Computed properties of W2VMoS2Te5Se (P1)

This crystal was modelled from WMoSSe3 (Pm; itself made from MoSe2 by substitution) by replacing 83.3% of the Se by Te in an ordered pattern, then replacing 50% of the Mo by V in an ordered pattern.

Method
Structure relaxed by r2SCAN+D3(BJ) in the program VASP. Also run on that structure: the hybrid HSE06+D3(BJ) (VASP) and SG4 (VASP). Relaxed separately: rev-vdW-DF2 (VASP).

Computing times, on virtual CPUs of a shared Intel Xeon server
Method | k-points | One run
r2SCAN+D3(BJ) (VASP) | 6×6×6 | not given
r2SCAN+D3(BJ) (GPAW) | 6×6×6 | 15 min on 8 CPUs
rev-vdW-DF2 (VASP) | 6×6×6 | not given
SG4 (VASP) | 6×6×6 | not given
HSE06+D3(BJ) (VASP) | 6×6×6 | not given
PBEsol+DMFT (w2dynamics) | 6×6×4 | not given
One run is the wall time to compute the 12-atom cell from scratch, at fixed geometry with those k-points, plus any analysis of its bands, orbitals and charges, which differs between methods. HSE06+D3(BJ) (VASP) takes its exact exchange from every second k-point along each axis. DMFT's k-points and times are for primitive cells, which can have fewer atoms, and one run covers its bands and all the iterations of its loop.

The formation energy's elemental references include the S8 molecule. HSE06+D3(BJ) tends to make a metal's bands too wide and its moments too large, so a GGA is often nearer to measurement. SG4 is a GGA for solids, built on the semiclassical atom's expansion to fourth order. The density of states is a broadened average over interpolated bands, and can be 20% or more from the value at the Fermi level itself.

Structure
The crystal is triclinic (P1). Its primitive cell in POSCAR format:
W2VMoS2Te5Se
1.0
3.4075 -5.9352 -0.0069
-6.8403 0.0021 0.0112
0.2253 3.8356 -6.8473
S Te Se V Mo W
2 5 1 1 1 2
Direct
0.4726 0.7409 0.2176
0.9692 0.2473 0.2126
0.658 0.0711 0.7299
0.1601 0.5672 0.7292
0.6687 0.5756 0.752
0.5146 0.2666 0.2733
0.0022 0.7582 0.2663
0.1983 0.0938 0.783
0.6731 0.3254 0.0068
0.1816 0.8341 0.0066
0.1668 0.3386 0.0084
0.6654 0.8464 0.0103

Properties
Method | Formation energy (eV/atom) | Volume per atom (Å³) | Density of states within 0.4 eV of E_F (states/eV per atom)
r2SCAN+D3(BJ) | −0.430 | 23.16 | 0.39
HSE06+D3(BJ) | n/a | n/a | 0.27
rev-vdW-DF2 | −0.394 | 23.13 | 0.47
SG4 | n/a | n/a | 0.44

It has no band gap in r2SCAN+D3(BJ). It has none in HSE06+D3(BJ) either. Dynamical mean-field theory (PBEsol+DMFT in w2dynamics; U = 3.2 eV and J = 0.53 eV on Mo d; U = 4.9 eV and J = 0.64 eV on V d; a static U of 3 eV on S p and 3 eV on Se p and 2 eV on Te p) describes the paramagnet at 600 K. Such results depend on U and J, and some true Mott insulators stay metals. The paramagnet is a Fermi liquid. It has a mass enhancement of 1.1 and no large unscreened d moment.

Stability
Its r2SCAN+D3(BJ) energy of mixing from W2Mo2S2Te5Se and W2V2S2Te5Se in the Cm structure is +5 meV/atom.